Relaxed structures: MoWSe4

A uniaxial stress strained MoWSe4 along [11-20]. Positive strain is tensile. The atoms and the rest of the lattice relaxed, so that the only stress is the imposed one.

MoWSe4 (P-3m1), -1.2% uniaxial strain along [11-20], relaxed in PBE+D3(BJ) (VASP):
{"group": "C2/m", "cell": {"a": 5.693, "b": 3.24, "c": 25.565, "beta": 90.0}, "sites": [["Mo", "4i", 0.1669, 0.5, 0.1247], ["Se", "4i", 0.1655, 0.5, 0.3084], ["Se", "4i", 0.1655, 0.5, 0.4409], ["Se", "4i", 0.1655, 0.5, 0.8096], ["Se", "4i", 0.1655, 0.5, 0.9411], ["W", "4i", 0.1669, 0.5, 0.6253]]}

MoWSe4 (P-3m1), +1.2% uniaxial strain along [11-20], relaxed in PBE+D3(BJ) (VASP):
{"group": "C2/m", "cell": {"a": 5.667, "b": 3.319, "c": 25.466, "beta": 90.0}, "sites": [["Mo", "4i", 0.1663, 0.5, 0.8753], ["Se", "4i", 0.168, 0.5, 0.0591], ["Se", "4i", 0.168, 0.5, 0.1902], ["Se", "4i", 0.168, 0.5, 0.6913], ["Se", "4i", 0.168, 0.5, 0.5593], ["W", "4i", 0.1663, 0.5, 0.3747]]}

MoWSe4 (P-3m1), +2.4% uniaxial strain along [11-20], relaxed in PBE+D3(BJ) (VASP):
{"group": "C2/m", "cell": {"a": 5.653, "b": 3.358, "c": 25.416, "beta": 90.0}, "sites": [["Mo", "4i", 0.1661, 0.5, 0.8753], ["Se", "4i", 0.1693, 0.5, 0.0592], ["Se", "4i", 0.1693, 0.5, 0.1901], ["Se", "4i", 0.1693, 0.5, 0.5594], ["Se", "4i", 0.1693, 0.5, 0.6912], ["W", "4i", 0.1661, 0.5, 0.3747]]}

MoWSe4 (P-3m1), +2.4% uniaxial strain along [11-20], other dimensions held, relaxed in PBE+D3(BJ) (VASP):
{"group": "C2/m", "cell": {"a": 5.68, "b": 3.358, "c": 25.515, "beta": 90.0}, "sites": [["Mo", "4i", 0.1662, 0.5, 0.1247], ["Se", "4i", 0.1688, 0.5, 0.9405], ["Se", "4i", 0.1688, 0.5, 0.8102], ["Se", "4i", 0.1688, 0.5, 0.3091], ["Se", "4i", 0.1688, 0.5, 0.4402], ["W", "4i", 0.1662, 0.5, 0.6253]]}
